Relaxed structures from a DFT study of interstitial As in GeO2 (P42/mnm)

They can include metastable forms and reference structures, such as a clean host or a free molecule. Learned potentials proposed many of the starting structures, and made any amorphous part.

A periodic cell (AsGe78O156, charge +4, atomic moments summing to 0.9 μB), relaxed in r2SCAN:
235
Lattice="0 13.235 2.8701 -13.235 0 2.8701 8.8233 4.4117 11.4803" pbc="T T T"
O -0.87 0.862 1.431
Ge -2.169 2.268 1.409
O -0.885 5.289 1.441
O -5.399 0.735 1.593
O -11.866 1.338 2.872
O -3.028 1.444 2.867
O 1.309 1.388 2.869
O -7.526 1.563 2.87
O -10.172 3.054 2.869
O -5.72 3.119 2.871
O -1.327 3.088 2.868
Ge -0.012 4.447 2.884
Ge -4.366 4.475 2.87
O -3.051 5.789 2.871
O 1.324 5.773 2.872
O -5.753 7.47 2.869
O -1.338 7.475 2.872
Ge -0.011 8.8 2.867
O -3.062 10.159 2.874
O -1.338 11.861 2.873
Ge -0.026 13.219 2.872
Ge -6.595 10.806 4.242
Ge 2.197 2.218 4.306
Ge -11.131 2.313 4.32
Ge -2.163 2.263 4.328
Ge -6.625 2.441 4.348
O -12.422 3.607 4.287
O -7.997 3.637 4.302
O -3.535 3.581 4.305
O 0.857 3.568 4.304
O -9.729 5.289 4.313
O -5.273 5.271 4.313
O -0.864 5.268 4.323
Ge -11.069 6.632 4.3
Ge -6.62 6.623 4.306
Ge -2.177 6.615 4.315
Ge 2.189 6.61 4.314
O -3.519 7.946 4.297
O -7.971 7.976 4.299
O 0.868 7.965 4.308
O -5.235 9.606 4.309
O -9.7 9.679 4.31
O -0.837 9.659 4.321
Ge -2.16 10.968 4.301
O -3.511 12.369 4.277
O 0.865 12.376 4.311
O -9.804 0.853 4.374
O -7.478 1.393 5.679
O -10.181 3.079 5.73
O 3.07 3.061 5.734
O -7.49 5.776 5.742
O -3.047 5.773 5.749
O -10.191 7.463 5.741
O -5.751 7.465 5.743
O 3.052 7.464 5.744
Ge -4.355 8.747 5.744
Ge -8.863 8.778 5.741
O -7.486 10.136 5.739
O -11.912 10.154 5.742
O -3.07 10.167 5.743
O -5.681 11.741 5.739
O -10.263 11.826 5.742
O -1.365 11.89 5.738
Ge -6.72 13.207 5.74
Ge -0.002 13.245 5.742
As -9.362 13.287 5.742
Ge -4.066 13.255 5.737
O -5.711 3.071 5.763
O -1.339 3.065 5.764
Ge 0.019 4.413 5.752
Ge -8.856 4.458 5.759
Ge -4.371 4.453 5.752
O 1.342 5.76 5.751
O -1.332 7.464 5.753
Ge 0.01 8.777 5.756
O 1.332 10.159 5.783
O -5.401 13.975 7.015
O -7.788 12.423 7.117
Ge -6.629 2.214 7.187
O -7.968 3.562 7.158
O -3.541 3.562 7.179
O 0.87 3.552 7.181
O 5.273 3.553 7.174
O -9.699 5.276 7.191
O -5.264 5.271 7.18
O -0.848 5.26 7.185
O 3.548 5.26 7.182
Ge -6.615 6.61 7.183
Ge -2.176 6.598 7.196
Ge 2.21 6.602 7.187
O -3.517 7.94 7.192
O 0.872 7.949 7.193
O -7.966 7.973 7.18
O -5.237 9.605 7.173
O -0.845 9.65 7.179
O -9.696 9.677 7.171
O 3.541 9.673 7.177
Ge -6.593 10.807 7.234
Ge -11.1 10.951 7.225
Ge -2.155 10.973 7.184
Ge 2.222 11.038 7.189
O -3.514 12.373 7.199
O 0.872 12.389 7.16
O -0.88 14.091 7.173
O -5.752 3.056 8.606
O -1.335 3.057 8.609
O 3.073 3.055 8.607
Ge -8.821 4.408 8.615
Ge -4.407 4.411 8.618
Ge 0.004 4.4 8.609
Ge 4.409 4.402 8.608
O 1.344 5.748 8.626
O -7.483 5.758 8.611
O -3.053 5.752 8.625
O 5.742 5.753 8.619
O -5.756 7.467 8.616
O -1.327 7.463 8.63
O 3.069 7.46 8.623
Ge -8.857 8.785 8.622
Ge -4.38 8.778 8.629
Ge 0.023 8.811 8.622
Ge 4.406 8.822 8.612
O -7.518 10.154 8.643
O -3.073 10.169 8.604
O 1.349 10.179 8.614
O -5.742 11.83 8.583
O -10.121 11.868 8.571
O -1.339 11.874 8.603
O 3.074 11.898 8.604
Ge -8.789 13.242 8.641
Ge -4.422 13.198 8.623
Ge -0.001 13.235 8.605
Ge 4.405 13.249 8.612
O -3.127 14.602 8.565
O 1.342 14.586 8.599
O -5.281 5.259 10.047
Ge -6.624 6.611 10.048
Ge 2.199 6.611 10.04
Ge 6.589 6.612 10.042
O 5.273 7.976 10.047
O -5.283 9.671 10.025
O -0.869 9.682 10.031
O 3.551 9.689 10.044
Ge -2.212 11.03 10.039
Ge 2.203 11.039 10.046
O -7.934 12.397 10.033
O -3.557 12.385 10.04
O 0.857 12.385 10.039
O 5.266 12.39 10.036
O -9.679 14.098 10.025
O -5.306 14.075 10.009
O -0.883 14.087 10.03
O 3.546 14.098 10.04
Ge -2.225 15.431 10.043
Ge 2.203 15.437 10.035
O -3.533 3.564 10.06
O 0.896 3.557 10.058
O 3.524 5.238 10.075
O -0.846 5.258 10.064
Ge -2.203 6.612 10.054
O -7.975 7.955 10.052
O -3.546 7.964 10.066
O 0.865 7.966 10.072
Ge -6.61 11.023 10.061
Ge -4.427 4.413 11.482
Ge 0.04 4.407 11.452
Ge 4.404 4.363 11.46
O -3.099 5.787 11.487
O 1.35 5.796 11.545
O 5.701 5.772 11.521
O -5.767 7.467 11.484
O -1.347 7.479 11.495
O 3.116 7.475 11.46
O 7.474 7.486 11.455
Ge -4.448 8.84 11.469
Ge -0.03 8.87 11.466
Ge 4.443 8.87 11.472
O -7.49 10.184 11.474
O -3.089 10.178 11.466
O 1.338 10.183 11.479
O 5.762 10.195 11.476
O -5.76 11.896 11.47
O -1.361 11.889 11.47
O 3.063 11.894 11.477
Ge -4.422 13.248 11.473
Ge -0.012 13.234 11.469
Ge 4.405 13.241 11.47
O -7.488 14.591 11.471
O -3.085 14.595 11.472
O 1.337 14.584 11.473
O 5.753 14.583 11.477
O -0.977 5.26 12.848
O -5.288 5.263 12.931
Ge -2.308 6.718 12.9
Ge 2.199 6.851 12.875
O -3.597 8.016 12.925
O 0.829 8.047 12.921
O 5.285 7.995 12.914
O -5.303 9.705 12.897
O -0.905 9.701 12.905
O 3.546 9.685 12.911
Ge 2.199 11.045 12.909
Ge -6.636 11.053 12.904
Ge -2.245 11.05 12.898
Ge 6.621 11.052 12.909
O -3.571 12.389 12.903
O 0.842 12.375 12.908
O 5.279 12.376 12.898
O -5.29 14.096 12.902
O -0.877 14.089 12.908
O 3.555 14.079 12.921
O 7.964 14.09 12.913
Ge -6.621 15.447 12.916
Ge 2.222 15.42 12.888
Ge 6.619 15.426 12.909
Ge -2.194 15.453 12.901
O 5.275 16.781 12.916
Ge -4.463 8.892 14.341
Ge -0.059 8.906 14.35
O -3.096 10.192 14.341
O -5.763 11.894 14.34
O -1.373 11.883 14.345
Ge -4.443 13.231 14.334
Ge -0.043 13.203 14.336
Ge 4.442 13.197 14.331
O -3.086 14.577 14.308
O 1.31 14.558 14.312
O 1.33 10.193 14.35
O 3.085 16.232 14.371
O -5.756 16.294 14.355
O -1.294 16.275 14.391
Ge -2.282 15.366 15.737
O -3.559 12.393 15.773
O -3.543 16.79 15.786
O 1.038 16.83 15.842

A periodic cell (AsGe32O64, charge +4, net moment 1 μB), relaxed in HSE06:
97
Lattice="0 8.8233 -5.7402 8.8233 0 -5.7402 -8.8233 0 -5.7402" pbc="T T T"
O 0.838 7.983 -15.78
Ge -0.051 8.797 -14.37
O 1.301 5.793 -14.315
O -1.356 7.424 -14.336
Ge -2.229 6.438 -12.979
O 0.821 3.606 -12.912
O -0.894 5.225 -12.923
Ge 2.224 6.62 -12.909
O -3.4 8.046 -12.855
O 0.887 8.012 -12.94
O 5.271 8.012 -12.918
O 1.301 1.354 -11.481
O -1.366 3.051 -11.481
Ge -0.028 4.422 -11.481
Ge 4.34 4.457 -11.481
O -3.103 5.753 -11.481
O 1.296 5.817 -11.481
O 5.706 5.801 -11.481
O -5.871 7.438 -11.481
O -1.313 7.364 -11.481
O 3.046 7.499 -11.481
O 7.459 7.465 -11.481
Ge -2.328 8.813 -11.481
Ge 8.765 8.816 -11.481
Ge -2.246 2.213 -10.056
O -5.328 5.271 -10.055
Ge 2.224 6.62 -10.053
Ge 6.591 6.63 -10.062
O -3.4 8.046 -10.106
O -0.92 0.834 -10.029
Ge 2.066 2.28 -10.033
O -3.581 3.586 -10.03
O 0.821 3.606 -10.049
O 5.221 3.633 -10.046
O -0.894 5.225 -10.038
O 3.491 5.264 -10.047
Ge -2.229 6.438 -9.983
Ge -6.706 6.575 -9.999
O 0.887 8.012 -10.021
O 5.271 8.012 -10.044
O 5.722 1.413 -8.658
Ge 4.422 0.022 -8.574
O -3.101 1.412 -8.563
O 1.227 1.407 -8.573
O -5.797 3.064 -8.584
O -1.333 3.062 -8.624
O 3.026 3.064 -8.638
O 7.49 3.062 -8.597
Ge -4.485 4.43 -8.624
Ge -0.008 4.432 -8.588
Ge 4.338 4.43 -8.598
O -3.142 5.778 -8.582
O 1.301 5.793 -8.647
O 5.682 5.778 -8.64
O -1.356 7.424 -8.626
O -5.727 7.454 -8.64
O 3.096 7.454 -8.582
Ge -0.051 8.797 -8.592
O -5.449 0.835 -7.246
O 3.52 0.867 -7.188
Ge 6.578 2.213 -7.165
Ge -6.757 2.281 -7.188
Ge 2.208 2.258 -7.2
Ge -2.246 2.437 -7.216
O -3.602 3.634 -7.175
O 0.858 3.605 -7.172
O 5.243 3.586 -7.191
O -5.333 5.263 -7.174
O -0.898 5.266 -7.182
O 3.495 5.271 -7.167
Ge -2.232 6.63 -7.16
Ge 2.117 6.575 -7.223
O 0.838 7.983 -7.181
O -1.018 0.746 -7.018
Ge 0.309 0.046 -5.741
Ge 4.389 0.034 -5.741
As -4.974 0.064 -5.741
O 1.359 1.446 -5.74
O 5.712 1.381 -5.74
O -3.125 1.556 -5.74
O -5.797 3.029 -5.741
O -1.347 3.122 -5.741
O 3.056 3.064 -5.741
Ge 4.366 4.395 -5.74
Ge -0.007 4.458 -5.741
O 1.298 5.792 -5.74
O -1.019 0.746 -4.464
O 3.52 0.867 -4.294
Ge 2.208 2.258 -4.281
Ge -2.246 2.437 -4.265
O 0.858 3.605 -4.309
O -0.898 5.267 -4.299
O -5.449 0.835 -4.235
Ge 4.422 0.022 -2.908
O 1.226 1.407 -2.908
Ge -0.008 4.432 -2.893
O -0.92 0.834 -1.452

A periodic cell (AsGe32O64, charge +2, net moment 1 μB), relaxed in HSE06:
97
Lattice="0 8.8233 -5.7402 8.8233 0 -5.7402 -8.8233 0 -5.7402" pbc="T T T"
O 0.772 7.89 -15.786
O 3.034 7.502 -14.365
O -1.4 7.434 -14.346
Ge -0.11 8.725 -14.297
O -0.89 5.266 -12.95
O 0.829 3.553 -12.912
Ge -2.221 6.598 -12.892
Ge 2.204 6.599 -12.918
O -3.559 7.922 -12.948
O 0.798 7.886 -12.887
O 5.264 7.922 -12.884
O -1.341 3.036 -11.475
Ge -4.409 4.403 -11.46
Ge -0.103 4.457 -11.521
O -3.06 5.739 -11.483
O 1.339 5.729 -11.478
O 5.749 5.758 -11.463
O 3.054 7.43 -11.459
O 7.424 7.434 -11.485
O -5.79 7.502 -11.466
O -1.369 7.455 -11.484
Ge -4.317 8.744 -11.519
Ge -0.027 8.804 -11.477
Ge 4.399 8.819 -11.467
O -0.829 0.828 -10.046
As 2.023 1.148 -10.046
Ge -2.211 2.184 -10.045
Ge 2.457 3.369 -10.046
O -3.557 3.542 -10.045
O 5.236 3.531 -10.046
O 0.745 3.677 -10.046
O 3.406 5.043 -10.045
O -5.257 5.263 -10.046
O -0.912 5.288 -10.046
Ge -6.613 6.567 -10.045
Ge -2.212 6.597 -10.047
Ge 6.612 6.601 -10.047
Ge 2.117 6.666 -10.045
O -3.521 7.895 -10.046
O 5.256 7.945 -10.046
O 0.814 7.955 -10.046
O -3.054 1.325 -8.617
O -1.34 3.036 -8.616
O -5.768 3.052 -8.635
Ge -4.41 4.403 -8.631
Ge -0.103 4.457 -8.571
O -7.461 5.735 -8.608
O -3.06 5.74 -8.608
O 1.339 5.728 -8.613
O 5.75 5.759 -8.629
O 3.055 7.43 -8.633
O -1.369 7.455 -8.608
Ge -4.317 8.744 -8.573
Ge -0.027 8.804 -8.614
Ge 4.399 8.819 -8.625
Ge 4.543 4.424 -8.517
O 1.246 1.241 -8.375
O 3.128 3.171 -8.408
Ge -6.629 2.193 -7.251
O -5.254 0.834 -7.173
O -0.913 0.799 -7.154
O 3.57 0.834 -7.18
Ge -2.195 2.177 -7.182
Ge 6.629 2.178 -7.171
O -3.5 3.553 -7.224
O 0.828 3.553 -7.18
O -5.211 5.308 -7.204
Ge -2.221 6.598 -7.198
Ge 2.205 6.6 -7.175
O 0.798 7.885 -7.205
Ge 2.193 2.193 -7.098
O 5.323 3.553 -7.127
O -0.889 5.266 -7.142
O 3.613 5.308 -7.147
O -7.577 1.24 -5.976
O -5.693 3.17 -5.943
O -3.05 1.328 -5.754
Ge -4.28 4.423 -5.834
Ge -0.11 8.724 -5.795
O 1.338 1.325 -5.711
O 5.77 1.326 -5.734
O -1.364 3.048 -5.738
O 3.056 3.052 -5.716
Ge 0 4.386 -5.729
O 1.363 5.736 -5.743
O -5.03 0.819 -4.306
O -0.869 0.832 -4.306
O 3.546 0.838 -4.306
Ge -2.199 2.176 -4.305
Ge 2.194 2.189 -4.306
O 0.847 3.54 -4.306
O -0.861 5.257 -4.306
O -3.051 1.327 -2.857
O 1.339 1.326 -2.898
O -1.363 3.048 -2.873
Ge 0 4.385 -2.883
O -0.912 0.8 -1.457

A periodic cell (AsGe32O64, net moment 1 μB), relaxed in HSE06:
97
Lattice="0 8.8233 -5.7402 8.8233 0 -5.7402 -8.8233 0 -5.7402" pbc="T T T"
O 0.623 7.742 -15.786
O 3.036 7.513 -14.376
O -1.426 7.455 -14.328
Ge -0.102 8.74 -14.303
O 0.83 3.566 -12.924
O -0.89 5.273 -12.946
Ge -2.226 6.595 -12.895
Ge 2.211 6.609 -12.921
O -3.566 7.919 -12.936
O 0.808 7.891 -12.893
O 5.258 7.919 -12.895
O -1.336 3.046 -11.475
Ge -4.419 4.401 -11.464
Ge -0.074 4.455 -11.521
O -3.057 5.727 -11.481
O 1.338 5.738 -11.492
O 5.748 5.758 -11.459
O -1.362 7.447 -11.48
O 3.06 7.441 -11.463
O -5.788 7.513 -11.455
O 7.398 7.455 -11.503
Ge -4.294 8.766 -11.504
Ge -0.024 8.797 -11.476
O -0.848 0.829 -10.046
As 2.086 0.94 -10.046
Ge -2.208 2.184 -10.046
Ge 2.44 3.152 -10.046
O -3.56 3.537 -10.046
O 5.241 3.52 -10.046
O 0.768 3.683 -10.046
O 3.415 5.055 -10.046
O -5.267 5.268 -10.046
O -0.899 5.28 -10.046
Ge -6.648 6.588 -10.045
Ge -2.203 6.582 -10.046
Ge 2.146 6.627 -10.046
Ge 6.617 6.618 -10.046
O -3.509 7.872 -10.046
O 0.826 7.939 -10.046
O 5.253 7.952 -10.046
O -3.059 1.333 -8.613
O -1.336 3.046 -8.617
O -5.773 3.052 -8.628
Ge -4.419 4.401 -8.628
Ge -0.074 4.455 -8.571
O -7.453 5.725 -8.6
O -3.056 5.727 -8.611
O 1.338 5.737 -8.599
O 5.748 5.759 -8.632
O -1.362 7.446 -8.611
O 3.061 7.441 -8.628
Ge -4.294 8.766 -8.587
Ge -0.024 8.797 -8.616
Ge 4.512 4.434 -8.539
O 1.178 1.308 -8.366
O 3.114 3.187 -8.397
O -5.259 0.84 -7.16
O 3.565 0.84 -7.191
Ge -6.655 2.179 -7.238
Ge -2.184 2.191 -7.184
Ge 6.639 2.191 -7.168
O -3.508 3.557 -7.213
O 0.829 3.566 -7.167
O -5.209 5.325 -7.208
Ge -2.226 6.595 -7.197
Ge 2.211 6.609 -7.17
O 0.808 7.892 -7.198
O -0.926 0.792 -7.145
Ge 2.169 2.179 -7.113
O 5.316 3.556 -7.138
O -0.89 5.273 -7.146
O 3.614 5.325 -7.143
O -7.647 1.31 -5.987
O -5.708 3.186 -5.954
O -3.009 1.326 -5.772
Ge -4.312 4.434 -5.812
O 1.37 5.725 -5.752
Ge -0.102 8.741 -5.789
Ge 4.396 0.002 -5.732
O 1.334 1.319 -5.704
O 5.765 1.333 -5.738
O -1.352 3.062 -5.737
O 3.05 3.052 -5.723
Ge 0 4.399 -5.729
O -0.867 0.833 -4.306
O -4.857 0.923 -4.305
O 3.545 0.85 -4.306
Ge -2.197 2.187 -4.305
Ge 2.194 2.196 -4.306
O 0.848 3.545 -4.306
O -0.865 5.266 -4.306
Ge 4.396 0.002 -2.878
O 1.334 1.319 -2.908
O -1.352 3.062 -2.874
Ge 0 4.399 -2.882
O -3.009 1.326 -2.839
O -0.927 0.791 -1.467

A periodic cell (AsGe32O64, net moment 1 μB), relaxed in HSE06:
97
Lattice="0 8.8233 -5.7402 8.8233 0 -5.7402 -8.8233 0 -5.7402" pbc="T T T"
O 0.721 7.73 -15.69
Ge -0.008 4.462 -14.365
O -1.42 7.521 -14.356
O 3.066 7.498 -14.359
Ge 0.028 8.814 -14.33
O 0.845 3.783 -12.945
O -0.911 5.375 -12.947
Ge 2.224 6.635 -12.927
Ge -2.236 6.673 -12.914
O 0.825 7.934 -12.898
O 5.257 7.939 -12.89
O -3.574 7.974 -12.932
O -1.441 3.166 -11.488
Ge -0.065 4.645 -11.501
O -3.091 5.79 -11.496
O 1.355 5.851 -11.49
O -5.728 7.413 -11.493
O 7.357 7.399 -11.48
O -1.394 7.528 -11.489
O 3.069 7.496 -11.479
Ge -4.396 8.804 -11.501
Ge -0.013 8.816 -11.478
As 0.764 1.986 -11.212
O -0.775 0.842 -10.072
Ge -2.228 2.231 -10.051
O 0.763 3.826 -10.087
O -5.258 5.261 -10.056
Ge -2.254 6.665 -10.062
O -3.573 7.957 -10.054
O -3.573 3.555 -10.05
O 5.304 3.563 -10.013
O 3.588 5.279 -10.044
O -0.94 5.401 -10.043
Ge -6.599 6.588 -10.043
Ge 2.223 6.629 -10.043
Ge 6.572 6.592 -10.007
O 0.833 7.96 -10.046
O 5.247 7.958 -10.048
Ge 2.556 2.206 -9.931
O -5.744 3.095 -8.655
O -3.034 1.342 -8.629
O -1.338 3.064 -8.639
O 7.492 3.056 -8.593
Ge -4.401 4.432 -8.617
Ge 4.448 4.436 -8.601
Ge -0.034 4.477 -8.627
O -7.42 5.75 -8.614
O 1.421 5.705 -8.638
O -3.102 5.769 -8.632
O 5.743 5.774 -8.596
O -1.452 7.518 -8.621
O 3.052 7.497 -8.605
Ge -4.365 8.791 -8.571
Ge -0.013 8.813 -8.618
O 1.412 1.271 -8.492
O 3.106 3.093 -8.525
O 0.671 7.633 -7.34
O -5.205 0.887 -7.189
O -0.849 0.865 -7.174
O 3.599 0.869 -7.16
Ge -2.191 2.209 -7.186
Ge 6.637 2.196 -7.17
Ge -6.489 2.288 -7.239
O -3.501 3.583 -7.216
O 0.832 3.56 -7.193
O 5.27 3.551 -7.174
O -5.246 5.288 -7.182
O -0.879 5.273 -7.186
O 3.572 5.26 -7.178
Ge -2.257 6.578 -7.223
Ge 2.221 6.568 -7.199
Ge 2.166 2.184 -7.13
O -7.339 0.419 -5.858
O -5.549 3.09 -5.76
Ge -4.354 4.442 -5.75
Ge 0.003 4.393 -5.751
Ge -0.019 8.369 -5.805
Ge 4.405 0.009 -5.732
O 1.342 1.333 -5.712
O 5.794 1.332 -5.731
O -3.044 1.351 -5.743
O -1.352 3.069 -5.742
O 3.038 3.06 -5.735
Ge 4.422 4.408 -5.748
O -3.062 5.745 -5.739
O 1.354 5.736 -5.748
O -5.144 0.828 -4.278
O -0.849 0.866 -4.303
O 3.569 0.878 -4.304
Ge -2.189 2.206 -4.297
Ge 2.177 2.202 -4.309
O 0.841 3.562 -4.309
O -0.87 5.274 -4.312
Ge 4.413 0.011 -2.886
O -3.031 1.332 -2.854
O 1.371 1.347 -2.873
O -0.834 0.779 -1.407

A periodic cell (AsGe32O64, charge +4, net moment 1 μB), relaxed in DD-RSH-CAM:
97
Lattice="0 8.8233 -5.7402 8.8233 0 -5.7402 -8.8233 0 -5.7402" pbc="T T T"
O 0.829 7.977 -15.783
Ge -0.048 8.789 -14.369
O 1.309 5.788 -14.313
O -1.356 7.421 -14.342
Ge -2.227 6.438 -12.979
O 0.802 3.597 -12.915
O -0.884 5.23 -12.921
Ge 2.224 6.622 -12.907
O -3.388 8.043 -12.869
O 0.876 8.007 -12.936
O 5.264 8.005 -12.917
O 1.303 1.355 -11.481
O 3.004 3.046 -11.481
O -1.38 3.054 -11.481
Ge -0.03 4.42 -11.481
Ge 4.335 4.466 -11.481
O -3.098 5.744 -11.481
O 1.315 5.805 -11.481
O 5.719 5.796 -11.481
O -1.34 7.351 -11.481
O -5.895 7.451 -11.481
O 3.041 7.499 -11.481
O 7.448 7.473 -11.481
Ge -2.342 8.804 -11.481
Ge 8.761 8.818 -11.481
Ge -2.248 2.213 -10.053
O 5.205 3.63 -10.051
O -5.319 5.277 -10.054
Ge 2.224 6.622 -10.054
Ge 6.596 6.628 -10.061
O -3.388 8.042 -10.092
O -0.91 0.839 -10.024
Ge 2.06 2.286 -10.036
O -3.598 3.58 -10.029
O 0.802 3.597 -10.046
O -0.884 5.229 -10.041
O 3.505 5.276 -10.045
Ge -2.227 6.438 -9.983
Ge -6.71 6.571 -9.995
O 0.876 8.007 -10.025
O 5.264 8.005 -10.044
O 5.727 1.411 -8.659
Ge 4.428 0.022 -8.57
O -3.096 1.412 -8.563
O 1.247 1.399 -8.575
O -5.808 3.068 -8.583
O -1.349 3.071 -8.622
O 3.016 3.068 -8.638
O 7.474 3.071 -8.6
Ge -4.484 4.433 -8.624
Ge -0.013 4.433 -8.589
Ge 4.339 4.433 -8.598
O -3.126 5.767 -8.58
O 1.309 5.787 -8.648
O 5.698 5.767 -8.642
O -1.356 7.421 -8.62
O -5.742 7.463 -8.642
O 3.082 7.463 -8.579
Ge -0.047 8.789 -8.592
O -5.433 0.839 -7.23
O 3.534 0.872 -7.189
Ge 6.576 2.213 -7.168
Ge -6.763 2.286 -7.185
Ge 2.21 2.261 -7.198
Ge -2.254 2.444 -7.213
O -3.619 3.63 -7.171
O 0.847 3.598 -7.175
O 5.226 3.58 -7.192
O -5.318 5.276 -7.177
O -0.881 5.273 -7.18
O 3.504 5.278 -7.168
Ge -2.227 6.628 -7.16
Ge 2.113 6.571 -7.226
O 0.829 7.977 -7.178
O -1.01 0.734 -7.01
Ge 4.391 0.033 -5.74
As -4.994 0.062 -5.741
Ge 0.306 0.06 -5.74
O 1.378 1.44 -5.741
O 5.726 1.374 -5.741
O -3.096 1.565 -5.74
O -1.357 3.134 -5.741
O 3.048 3.075 -5.741
Ge 4.367 4.398 -5.741
Ge -0.004 4.454 -5.741
O 1.313 5.784 -5.741
O -1.01 0.734 -4.473
O -5.433 0.839 -4.251
O 3.534 0.873 -4.293
Ge 2.21 2.261 -4.283
Ge -2.255 2.444 -4.268
O 0.847 3.598 -4.306
O -0.881 5.273 -4.301
Ge 4.428 0.022 -2.911
O 1.247 1.399 -2.907
Ge -0.012 4.433 -2.893
O -0.91 0.839 -1.457

A periodic cell (AsGe32O64, charge +2, net moment 1 μB), relaxed in DD-RSH-CAM:
97
Lattice="0 8.8233 -5.7402 8.8233 0 -5.7402 -8.8233 0 -5.7402" pbc="T T T"
O 0.767 7.88 -15.786
O 3.034 7.487 -14.361
O -1.402 7.431 -14.347
Ge -0.102 8.719 -14.299
O 0.823 3.558 -12.912
O -0.89 5.263 -12.949
Ge -2.221 6.6 -12.894
Ge 2.204 6.597 -12.918
O -3.56 7.926 -12.947
O 0.795 7.889 -12.886
O 5.263 7.926 -12.884
O -1.341 3.034 -11.474
Ge -4.407 4.405 -11.46
Ge -0.105 4.461 -11.52
O -3.06 5.748 -11.484
O 1.338 5.74 -11.48
O 5.753 5.76 -11.463
O 3.05 7.427 -11.46
O 7.422 7.431 -11.484
O -5.79 7.486 -11.471
O -1.371 7.453 -11.485
Ge -4.324 8.742 -11.521
Ge -0.03 8.805 -11.479
Ge 4.402 8.818 -11.465
O -0.816 0.825 -10.046
As 2.017 1.181 -10.046
Ge -2.206 2.186 -10.045
Ge 2.462 3.39 -10.046
O -3.558 3.547 -10.046
O 5.236 3.533 -10.046
O 0.747 3.707 -10.046
O 3.412 5.034 -10.046
O -5.257 5.257 -10.046
O -0.917 5.287 -10.046
Ge -6.617 6.564 -10.045
Ge -2.215 6.602 -10.046
Ge 6.612 6.599 -10.046
Ge 2.11 6.675 -10.045
O -3.523 7.905 -10.046
O 5.255 7.947 -10.046
O 0.81 7.963 -10.046
O -3.046 1.329 -8.62
O -5.772 3.048 -8.637
O -1.34 3.035 -8.617
Ge -4.407 4.405 -8.632
Ge -0.105 4.461 -8.571
O -7.461 5.735 -8.606
O -3.06 5.748 -8.607
O 1.338 5.739 -8.611
O 5.753 5.761 -8.629
O 3.051 7.427 -8.632
O -1.372 7.452 -8.607
Ge -4.324 8.742 -8.571
Ge -0.03 8.805 -8.612
Ge 4.403 8.818 -8.626
Ge 4.545 4.421 -8.514
O 1.272 1.231 -8.368
O 3.125 3.176 -8.406
Ge -6.628 2.195 -7.254
O -5.245 0.831 -7.179
O -0.905 0.799 -7.157
O 3.578 0.831 -7.173
Ge -2.195 2.174 -7.182
Ge 6.628 2.174 -7.17
O -3.503 3.552 -7.226
O 0.823 3.558 -7.179
O -5.207 5.302 -7.205
Ge -2.221 6.6 -7.196
Ge 2.204 6.597 -7.175
O 0.795 7.889 -7.205
Ge 2.196 2.195 -7.097
O 5.321 3.553 -7.125
O -0.89 5.263 -7.143
O 3.616 5.302 -7.146
O -7.551 1.231 -5.983
O -5.698 3.175 -5.945
O -3.055 1.329 -5.751
Ge -4.278 4.421 -5.838
Ge -0.102 8.719 -5.792
O 1.341 1.33 -5.711
O 5.778 1.329 -5.732
O -1.368 3.039 -5.739
O 3.052 3.048 -5.715
Ge -0.002 4.384 -5.729
O 1.363 5.735 -5.745
O -5.067 0.78 -4.306
O -0.868 0.828 -4.306
O 3.552 0.834 -4.306
Ge -2.201 2.173 -4.305
Ge 2.193 2.188 -4.306
O 0.841 3.543 -4.305
O -0.862 5.25 -4.306
O -3.055 1.328 -2.86
O 1.342 1.331 -2.901
O -1.367 3.04 -2.872
Ge -0.002 4.384 -2.882
O -0.905 0.799 -1.454
